Relaxed structures: Ga2AlPSb2

In Ga2AlPSb2, one Sb atom in 8 (next to 1 Al and 3 Ga) was replaced by Ge, As or Se. All runs used one cell of 24 atoms, in which the atoms and the lattice relaxed.

Ga2AlPSb2 (P3m1), relaxed in LDA (CP2K):
{"group": "P3m1", "cell": {"a": 4.143, "c": 10.184}, "sites": [["Al", "1c", "2/3", "1/3", 0.6675], ["Ga", "1a", 0, 0, 0.0198], ["Ga", "1b", "1/3", "2/3", 0.3148], ["P", "1a", 0, 0, 0.2493], ["Sb", "1b", "1/3", "2/3", 0.5727], ["Sb", "1c", "2/3", "1/3", 0.9259]]}

Ge substituting for Sb (next to 1 Al and 3 Ga) in Ga2AlPSb2 (P3m1), 1 in 8, relaxed in r2SCAN (VASP):
{"group": "P3m1", "cell": {"a": 8.289, "c": 10.321}, "sites": [["Al", "1a", 0, 0, 0.3144], ["Al", "3d", 0.5006, 0.0013, 0.3311], ["Ga", "1b", "1/3", "2/3", 0.6886], ["Ga", "1c", "2/3", "1/3", 0.9793], ["Ga", "3d", 0.156, 0.312, 0.9829], ["Ga", "3d", 0.3311, 0.1656, 0.6844], ["Ge", "1a", 0, 0, 0.0755], ["P", "1c", "2/3", "1/3", 0.7506], ["P", "3d", 0.1661, 0.3322, 0.7542], ["Sb", "1b", "1/3", "2/3", 0.4305], ["Sb", "3d", 0.0039, 0.502, 0.074], ["Sb", "3d", 0.3281, 0.164, 0.4271]]}

Ge substituting for Sb (next to 1 Al and 3 Ga) in Ga2AlPSb2 (P3m1), 1 in 8, relaxed in PBEsol (VASP):
{"group": "P3m1", "cell": {"a": 8.255, "c": 10.309}, "sites": [["Al", "1a", 0, 0, 0.3139], ["Al", "3d", 0.5007, 0.0014, 0.3304], ["Ga", "1b", "1/3", "2/3", 0.6891], ["Ga", "1c", "2/3", "1/3", 0.9796], ["Ga", "3d", 0.1558, 0.3116, 0.982], ["Ga", "3d", 0.3317, 0.1658, 0.6853], ["Ge", "1a", 0, 0, 0.0751], ["P", "1c", "2/3", "1/3", 0.7509], ["P", "3d", 0.1662, 0.3323, 0.7537], ["Sb", "1b", "1/3", "2/3", 0.4316], ["Sb", "3d", 0.0048, 0.5024, 0.0735], ["Sb", "3d", 0.3277, 0.1638, 0.4284]]}

Ge substituting for Sb (next to 1 Al and 3 Ga) in Ga2AlPSb2 (P3m1), 1 in 8, relaxed in LDA (CP2K):
{"group": "P3m1", "cell": {"a": 8.187, "c": 10.198}, "sites": [["Al", "1a", 0, 0, 0.315], ["Al", "3d", 0.5006, 0.0013, 0.3311], ["Ga", "1b", "1/3", "2/3", 0.6885], ["Ga", "1c", "2/3", "1/3", 0.9803], ["Ga", "3d", 0.1558, 0.3116, 0.983], ["Ga", "3d", 0.3317, 0.1659, 0.6843], ["Ge", "1a", 0, 0, 0.0758], ["P", "1c", "2/3", "1/3", 0.7507], ["P", "3d", 0.1661, 0.3322, 0.7537], ["Sb", "1b", "1/3", "2/3", 0.4304], ["Sb", "3d", 0.0046, 0.5023, 0.074], ["Sb", "3d", 0.3281, 0.1641, 0.427]]}

As substituting for Sb (next to 1 Al and 3 Ga) in Ga2AlPSb2 (P3m1), 1 in 8, relaxed in r2SCAN (VASP):
{"group": "P3m1", "cell": {"a": 8.33, "c": 10.234}, "sites": [["Al", "1a", 0, 0, 0.314], ["Al", "3d", 0.5002, 0.0005, 0.3336], ["As", "1a", 0, 0, 0.0708], ["Ga", "1b", "1/3", "2/3", 0.6908], ["Ga", "1c", "2/3", "1/3", 0.9786], ["Ga", "3d", 0.1604, 0.3208, 0.9852], ["Ga", "3d", 0.3307, 0.1653, 0.6835], ["P", "1c", "2/3", "1/3", 0.7479], ["P", "3d", 0.1652, 0.3303, 0.7546], ["Sb", "1b", "1/3", "2/3", 0.4312], ["Sb", "3d", 0.3277, 0.1639, 0.4241], ["Sb", "3d", 0.5001, 0.0003, 0.0745]]}

As substituting for Sb (next to 1 Al and 3 Ga) in Ga2AlPSb2 (P3m1), 1 in 8, relaxed in PBEsol (VASP):
{"group": "P3m1", "cell": {"a": 8.303, "c": 10.215}, "sites": [["Al", "1a", 0, 0, 0.3132], ["Al", "3d", 0.5004, 0.0008, 0.3334], ["As", "1a", 0, 0, 0.0699], ["Ga", "1b", "1/3", "2/3", 0.6916], ["Ga", "1c", "2/3", "1/3", 0.9775], ["Ga", "3d", 0.1605, 0.321, 0.9845], ["Ga", "3d", 0.3304, 0.1652, 0.6846], ["P", "1c", "2/3", "1/3", 0.7469], ["P", "3d", 0.1653, 0.3307, 0.7541], ["Sb", "1b", "1/3", "2/3", 0.4321], ["Sb", "3d", 0.327, 0.1635, 0.4253], ["Sb", "3d", 0.5002, 0.0004, 0.0743]]}

As substituting for Sb (next to 1 Al and 3 Ga) in Ga2AlPSb2 (P3m1), 1 in 8, relaxed in LDA (CP2K):
{"group": "P3m1", "cell": {"a": 8.232, "c": 10.113}, "sites": [["Al", "1a", 0, 0, 0.3149], ["Al", "3d", 0.5003, 0.0006, 0.3337], ["As", "1a", 0, 0, 0.0709], ["Ga", "1b", "1/3", "2/3", 0.6907], ["Ga", "1c", "2/3", "1/3", 0.9788], ["Ga", "3d", 0.1607, 0.3214, 0.9851], ["Ga", "3d", 0.3308, 0.1654, 0.6838], ["P", "1c", "2/3", "1/3", 0.7472], ["P", "3d", 0.1654, 0.3307, 0.7539], ["Sb", "1b", "1/3", "2/3", 0.4308], ["Sb", "3d", 0.3278, 0.1639, 0.4242], ["Sb", "3d", 0.5001, 0.0002, 0.0748]]}

Se substituting for Sb (next to 1 Al and 3 Ga) in Ga2AlPSb2 (P3m1), 1 in 8, relaxed in r2SCAN (VASP):
{"group": "P3m1", "cell": {"a": 8.411, "c": 10.193}, "sites": [["Al", "1a", 0, 0, 0.3193], ["Al", "3d", 0.0004, 0.5002, 0.3365], ["Ga", "1b", "1/3", "2/3", 0.6955], ["Ga", "1c", "2/3", "1/3", 0.9727], ["Ga", "3d", 0.1682, 0.3363, 0.9808], ["Ga", "3d", 0.3302, 0.1651, 0.6872], ["P", "1c", "2/3", "1/3", 0.7428], ["P", "3d", 0.1642, 0.3283, 0.7513], ["Sb", "1b", "1/3", "2/3", 0.4319], ["Sb", "3d", 0.3283, 0.1641, 0.4241], ["Sb", "3d", 0.5023, 0.0045, 0.0756], ["Se", "1a", 0, 0, 0.0714]]}

Se substituting for Sb (next to 1 Al and 3 Ga) in Ga2AlPSb2 (P3m1), 1 in 8, relaxed in PBEsol (VASP):
{"group": "P3m1", "cell": {"a": 8.378, "c": 10.17}, "sites": [["Al", "1a", 0, 0, 0.3177], ["Al", "3d", 0.0004, 0.5002, 0.3366], ["Ga", "1b", "1/3", "2/3", 0.697], ["Ga", "1c", "2/3", "1/3", 0.9716], ["Ga", "3d", 0.1681, 0.3361, 0.9806], ["Ga", "3d", 0.3301, 0.1651, 0.6876], ["P", "1c", "2/3", "1/3", 0.7415], ["P", "3d", 0.1643, 0.3287, 0.7509], ["Sb", "1b", "1/3", "2/3", 0.4337], ["Sb", "3d", 0.3275, 0.1637, 0.425], ["Sb", "3d", 0.5025, 0.005, 0.0757], ["Se", "1a", 0, 0, 0.0694]]}

Se substituting for Sb (next to 1 Al and 3 Ga) in Ga2AlPSb2 (P3m1), 1 in 8, relaxed in LDA (CP2K):
{"group": "P3m1", "cell": {"a": 8.304, "c": 10.067}, "sites": [["Al", "1a", 0, 0, 0.3196], ["Al", "3d", 0.0007, 0.5004, 0.3368], ["Ga", "1b", "1/3", "2/3", 0.6966], ["Ga", "1c", "2/3", "1/3", 0.973], ["Ga", "3d", 0.168, 0.3359, 0.9813], ["Ga", "3d", 0.3304, 0.1652, 0.6867], ["P", "1c", "2/3", "1/3", 0.7419], ["P", "3d", 0.1643, 0.3286, 0.7506], ["Sb", "1b", "1/3", "2/3", 0.4328], ["Sb", "3d", 0.3283, 0.1642, 0.4239], ["Sb", "3d", 0.5023, 0.0046, 0.0761], ["Se", "1a", 0, 0, 0.0702]]}
